Orthorhombic CuVSiO4 from first principles

The starting structure is that of LiVSiO4 (Cmcm), with Li replaced by Cu.

VASP relaxed the atoms and the lattice in PBE+U, with PBE PAW potentials (O, Si, V_pv, Cu), a 520 eV cutoff, Gaussian smearing of 0.05 eV, U = 3.25 eV on V d and 4×4×3 k-points along the computed cell's own vectors. r2SCAN was run once at that geometry, with no U, from the same starting spins. The spins are collinear and spin–orbit coupling is left out, so no moment has an orbital part. An atom's moment is the part within a sphere round it, so the atoms' moments needn't add up to the cell's. In a test, such moments on V to Ni lay typically 0.2 to 0.4 μB from measured ordered moments. In a test, a search of spin orders like the one below ended with antiparallel spins for three in four known antiferromagnets, and with parallel ones for seven in eight ferromagnets.

Computing times, on virtual CPUs of a shared server
Method | k-points | Work | Runs | Total CPU time
PBE+U (VASP) | 4×4×3 | 1 cell of 28 atoms, relaxed | 9 | 3.7 h
r2SCAN (VASP) | 4×4×3 | 1 cell of 28 atoms, fixed geometry | 1 | 52 min
A total includes any relaxation, mostly from another method's geometry, and further runs for band edges, spin states, other properties or references, whose cells and meshes can differ.

The PBE+U formation energy is against the pure elements, each relaxed by the same method but with no U on V. It includes the fitted corrections of Wang et al. (2021) that the Materials Project uses: −0.687 eV for each O and −1.700 eV for each V. In a test on known compounds, such values lay typically 0.05 eV per atom from measured enthalpies, and over 0.18 in one case of ten. It doesn't show whether the crystal is stable against other compounds.

Property | Method and value
Net spin moment of the 28-atom cell | PBE+U gives 0.00 μB, r2SCAN gives 0.00 μB
Formation energy | PBE+U gives −2.333 eV/atom
Volume | PBE+U gives 10.59 Å³ per atom

In PBE+U the state given has antiparallel spins that cancel, and a gap at the computed k-points. Its spins started with sizes of 3 μB on V. The cell was doubled to hold this order. The crystal was first relaxed from a start with parallel spins, and two other patterns of signs were then tried at that geometry. The lower lay 23 meV per atom of V below the first state, so it was relaxed in its turn and is the one given. The first had parallel spins, with a net moment of 8.00 μB for this cell. An order that wasn't tried may lie lower. The relaxation kept the symmetry of the atoms and their starting spins. Any distortions of under 0.02 Å were then averaged out.

The crystal is orthorhombic (Cmcm). Its 28-atom cell in JSON:
{"lattice_angstrom": [[5.5288, 0.0, 0.0], [0.0, 0.0, 6.2879], [0.0, -8.5279, 0.0]], "species": ["O", "O", "O", "O", "O", "O", "O", "O", "O", "O", "O", "O", "O", "O", "O", "O", "Si", "Si", "Si", "Si", "V", "V", "V", "V", "Cu", "Cu", "Cu", "Cu"], "fractional": [[0.258, 0.25, 0.9666], [0.258, 0.75, 0.0334], [0.742, 0.75, 0.0334], [0.742, 0.25, 0.9666], [0.5, 0.0407, 0.7327], [0.5, 0.5407, 0.2673], [0.5, 0.4593, 0.7327], [0.5, 0.9593, 0.2673], [0.758, 0.25, 0.4666], [0.758, 0.75, 0.5334], [0.242, 0.75, 0.5334], [0.242, 0.25, 0.4666], [0.0, 0.0407, 0.2327], [0.0, 0.5407, 0.7673], [0.0, 0.4593, 0.2327], [0.0, 0.9593, 0.7673], [0.5, 0.75, 0.1531], [0.5, 0.25, 0.8469], [0.0, 0.75, 0.6531], [0.0, 0.25, 0.3469], [0.0, 0.0, 0.0], [0.0, 0.5, 0.0], [0.5, 0.0, 0.5], [0.5, 0.5, 0.5], [0.5, 0.25, 0.1819], [0.5, 0.75, 0.8181], [0.0, 0.25, 0.6819], [0.0, 0.75, 0.3181]]}

Spin moments in μB, in the same order of atoms:
PBE+U: 0.00 0.00 0.00 0.00 0.02 −0.02 −0.02 0.02 0.00 0.00 0.00 0.00 −0.02 0.02 0.02 −0.02 0.00 0.00 0.00 0.00 1.96 −1.96 −1.96 1.96 0.00 0.00 0.00 0.00
r2SCAN: 0.00 0.00 0.00 0.00 0.02 −0.02 −0.02 0.02 0.00 0.00 0.00 0.00 −0.02 0.02 0.02 −0.02 0.00 0.00 0.00 0.00 1.96 −1.96 −1.96 1.96 0.00 0.00 0.00 0.00